Relaxed structures: TaNbN2

Films of TaNbN2 with (11-20) faces were cut to different thicknesses. Each has the bulk's composition, and bare surfaces. The in-plane lattice was held at the bulk's, and all atoms relaxed.

The (11-20) surface of TaNbN2 (P-6m2), 4.5 Å film, relaxed in PBE (VASP):
12
Lattice="5.6017 0 0 0 5.1541 0 0 0 15.9756" pbc="T T F"
N 1.395 2.568 6.516
N 4.207 2.568 6.516
Ta 0 1.148 6.625
Nb 2.801 4.013 6.646
N 1.379 0.013 7.988
N 4.222 0.013 7.988
Nb 2.801 1.567 7.988
Ta 0 3.584 7.988
Nb 2.801 4.013 9.33
Ta 0 1.148 9.351
N 1.395 2.568 9.46
N 4.207 2.568 9.46

The (11-20) surface of TaNbN2 (P-6m2), 6.0 Å film, relaxed in PBE (VASP):
16
Lattice="5.6017 0 0 0 5.1541 0 0 0 17.4634" pbc="T T F"
N 1.399 2.565 6.529
N 4.202 2.565 6.529
Ta 0 1.134 6.628
Nb 2.801 4.032 6.622
Ta 0 3.547 7.947
N 1.387 0.004 7.952
N 4.214 0.004 7.952
Nb 2.801 1.612 7.956
Ta 0 0.97 9.517
N 1.387 2.581 9.511
N 4.214 2.581 9.511
Nb 2.801 4.189 9.508
Nb 2.801 1.455 10.841
Ta 0 3.711 10.835
N 1.399 5.142 10.934
N 4.202 5.142 10.934

The (11-20) surface of TaNbN2 (P-6m2), 7.4 Å film, relaxed in PBE (VASP):
20
Lattice="5.6017 0 0 0 5.1541 0 0 0 18.9513" pbc="T T F"
N 1.397 2.564 6.511
N 4.205 2.564 6.511
Ta 0 1.122 6.597
Nb 2.801 4.042 6.6
Nb 2.801 1.631 7.946
N 1.39 0.002 7.974
N 4.212 0.002 7.974
Ta 0 3.516 7.952
Ta 0 0.899 9.476
N 1.381 2.589 9.476
N 4.221 2.589 9.476
Nb 2.801 4.271 9.476
N 1.39 0.002 10.977
N 4.212 0.002 10.977
Nb 2.801 1.631 11.005
Ta 0 3.516 10.999
Ta 0 1.122 12.354
N 1.397 2.564 12.44
N 4.205 2.564 12.44
Nb 2.801 4.042 12.351

The (11-20) surface of TaNbN2 (P-6m2), 8.9 Å film, relaxed in PBE (VASP):
24
Lattice="5.6017 0 0 0 5.1541 0 0 0 20.4391" pbc="T T F"
N 1.397 2.564 6.51
N 4.205 2.564 6.51
Ta 0 1.119 6.609
Nb 2.801 4.043 6.607
Nb 2.801 1.627 7.939
Ta 0 3.52 7.94
N 1.392 0 7.972
N 4.21 0 7.972
Ta 0 0.904 9.476
N 1.387 2.586 9.49
N 4.215 2.586 9.49
Nb 2.801 4.26 9.475
N 1.387 0.009 10.949
N 4.215 0.009 10.949
Nb 2.801 1.683 10.964
Ta 0 3.481 10.963
Ta 0 0.943 12.499
N 1.392 2.577 12.467
N 4.21 2.577 12.467
Nb 2.801 4.204 12.5
Nb 2.801 1.466 13.832
Ta 0 3.696 13.83
N 1.397 5.141 13.929
N 4.205 5.141 13.929
